Relaxed structures: WIr5

In WIr5, every Ir atom was replaced by Cu or Au. Each began in the structure of WIr5, and the atoms and the lattice relaxed within its symmetry.

WIr5 (Cmmm), relaxed in optB86b-vdW (VASP):
{"group": "Cmmm", "cell": {"a": 3.881, "b": 11.575, "c": 3.897}, "sites": [["Ir", "2c", 0, 0.5, 0.5], ["Ir", "4i", 0, 0.3398, 0], ["Ir", "4j", 0, 0.1658, 0.5], ["W", "2a", 0, 0, 0]]}

WIr5 (Cmmm), relaxed in OFR2 (VASP):
{"group": "Cmmm", "cell": {"a": 3.861, "b": 11.513, "c": 3.877}, "sites": [["Ir", "2c", 0, 0.5, 0.5], ["Ir", "4i", 0, 0.3399, 0], ["Ir", "4j", 0, 0.1659, 0.5], ["W", "2a", 0, 0, 0]]}

WIr5 (Cmmm), relaxed in r2SCAN+SOC (our DFT code):
{"group": "Cmmm", "cell": {"a": 3.868, "b": 11.536, "c": 3.881}, "sites": [["Ir", "2c", 0, 0.5, 0.5], ["Ir", "4i", 0, 0.3399, 0], ["Ir", "4j", 0, 0.1657, 0.5], ["W", "2a", 0, 0, 0]]}

WIr5 (Cmmm), relaxed in HSE06 (our DFT code):
{"group": "Cmmm", "cell": {"a": 3.846, "b": 11.48, "c": 3.869}, "sites": [["Ir", "2c", 0, 0.5, 0.5], ["Ir", "4i", 0, 0.3405, 0], ["Ir", "4j", 0, 0.1658, 0.5], ["W", "2a", 0, 0, 0]]}

WIr5 (Cmmm), relaxed in LDA (SIESTA):
{"group": "Cmmm", "cell": {"a": 3.837, "b": 11.414, "c": 3.851}, "sites": [["Ir", "2c", 0, 0.5, 0.5], ["Ir", "4i", 0, 0.3394, 0], ["Ir", "4j", 0, 0.1657, 0.5], ["W", "2a", 0, 0, 0]]}

WCu5 (Cmmm), unstable to distortion according to a learned potential, relaxed in PBEsol (our DFT code):
{"group": "Cmmm", "cell": {"a": 3.821, "b": 10.631, "c": 3.596}, "sites": [["Cu", "2c", 0, 0.5, 0.5], ["Cu", "4i", 0, 0.332, 0], ["Cu", "4j", 0, 0.1714, 0.5], ["W", "2a", 0, 0, 0]]}

WCu5 (Cmmm), unstable to distortion according to a learned potential, relaxed in r2SCAN+SOC (our DFT code):
{"group": "Cmmm", "cell": {"a": 3.841, "b": 10.688, "c": 3.599}, "sites": [["Cu", "2c", 0, 0.5, 0.5], ["Cu", "4i", 0, 0.332, 0], ["Cu", "4j", 0, 0.1717, 0.5], ["W", "2a", 0, 0, 0]]}

WAu5 (Cmmm), relaxed in r2SCAN (our DFT code):
{"group": "Cmmm", "cell": {"a": 4.34, "b": 11.939, "c": 3.988}, "sites": [["Au", "2c", 0, 0.5, 0.5], ["Au", "4i", 0, 0.337, 0], ["Au", "4j", 0, 0.1622, 0.5], ["W", "2a", 0, 0, 0]]}

WAu5 (Cmmm), relaxed in PBEsol (our DFT code):
{"group": "Cmmm", "cell": {"a": 4.284, "b": 11.871, "c": 3.963}, "sites": [["Au", "2c", 0, 0.5, 0.5], ["Au", "4i", 0, 0.337, 0], ["Au", "4j", 0, 0.1631, 0.5], ["W", "2a", 0, 0, 0]]}

WAu5 (Cmmm), relaxed in optB86b-vdW (VASP):
{"group": "Cmmm", "cell": {"a": 4.323, "b": 11.944, "c": 4.0}, "sites": [["Au", "2c", 0, 0.5, 0.5], ["Au", "4i", 0, 0.337, 0], ["Au", "4j", 0, 0.1627, 0.5], ["W", "2a", 0, 0, 0]]}

WAu5 (Cmmm), relaxed in OFR2 (VASP):
{"group": "Cmmm", "cell": {"a": 4.307, "b": 11.876, "c": 3.968}, "sites": [["Au", "2c", 0, 0.5, 0.5], ["Au", "4i", 0, 0.337, 0], ["Au", "4j", 0, 0.1628, 0.5], ["W", "2a", 0, 0, 0]]}

WAu5 (Cmmm), relaxed in r2SCAN+SOC (our DFT code):
{"group": "Cmmm", "cell": {"a": 4.33, "b": 11.943, "c": 3.965}, "sites": [["Au", "2c", 0, 0.5, 0.5], ["Au", "4i", 0, 0.3367, 0], ["Au", "4j", 0, 0.1624, 0.5], ["W", "2a", 0, 0, 0]]}

WAu5 (Cmmm), relaxed in HSE06 (our DFT code):
{"group": "Cmmm", "cell": {"a": 4.336, "b": 12.048, "c": 3.94}, "sites": [["Au", "2c", 0, 0.5, 0.5], ["Au", "4i", 0, 0.3369, 0], ["Au", "4j", 0, 0.1619, 0.5], ["W", "2a", 0, 0, 0]]}

WAu5 (Cmmm), relaxed in LDA (SIESTA):
{"group": "Cmmm", "cell": {"a": 4.213, "b": 11.789, "c": 3.969}, "sites": [["Au", "2c", 0, 0.5, 0.5], ["Au", "4i", 0, 0.3358, 0], ["Au", "4j", 0, 0.1639, 0.5], ["W", "2a", 0, 0, 0]]}

WAu5 (Cmmm), held on the lattice of WIr5, relaxed in r2SCAN (our DFT code):
{"group": "Cmmm", "cell": {"a": 3.867, "b": 11.528, "c": 3.885}, "sites": [["Au", "2c", 0, 0.5, 0.5], ["Au", "4i", 0, 0.335, 0], ["Au", "4j", 0, 0.1646, 0.5], ["W", "2a", 0, 0, 0]]}

WAu5 (Cmmm), held on the lattice of WIr5, relaxed in PBEsol (our DFT code):
{"group": "Cmmm", "cell": {"a": 3.853, "b": 11.493, "c": 3.867}, "sites": [["Au", "2c", 0, 0.5, 0.5], ["Au", "4i", 0, 0.335, 0], ["Au", "4j", 0, 0.1646, 0.5], ["W", "2a", 0, 0, 0]]}

WAu5 (Cmmm), held on the lattice of WIr5, relaxed in r2SCAN+SOC (our DFT code):
{"group": "Cmmm", "cell": {"a": 3.868, "b": 11.536, "c": 3.881}, "sites": [["Au", "2c", 0, 0.5, 0.5], ["Au", "4i", 0, 0.3349, 0], ["Au", "4j", 0, 0.1645, 0.5], ["W", "2a", 0, 0, 0]]}

WAu5 (Cmmm), held on the lattice of WIr5, relaxed in HSE06 (our DFT code):
{"group": "Cmmm", "cell": {"a": 3.846, "b": 11.48, "c": 3.869}, "sites": [["Au", "2c", 0, 0.5, 0.5], ["Au", "4i", 0, 0.3352, 0], ["Au", "4j", 0, 0.1648, 0.5], ["W", "2a", 0, 0, 0]]}

WAu5 (Cmmm), held on the lattice of WIr5, relaxed in LDA (SIESTA):
{"group": "Cmmm", "cell": {"a": 3.837, "b": 11.414, "c": 3.851}, "sites": [["Au", "2c", 0, 0.5, 0.5], ["Au", "4i", 0, 0.3348, 0], ["Au", "4j", 0, 0.1649, 0.5], ["W", "2a", 0, 0, 0]]}
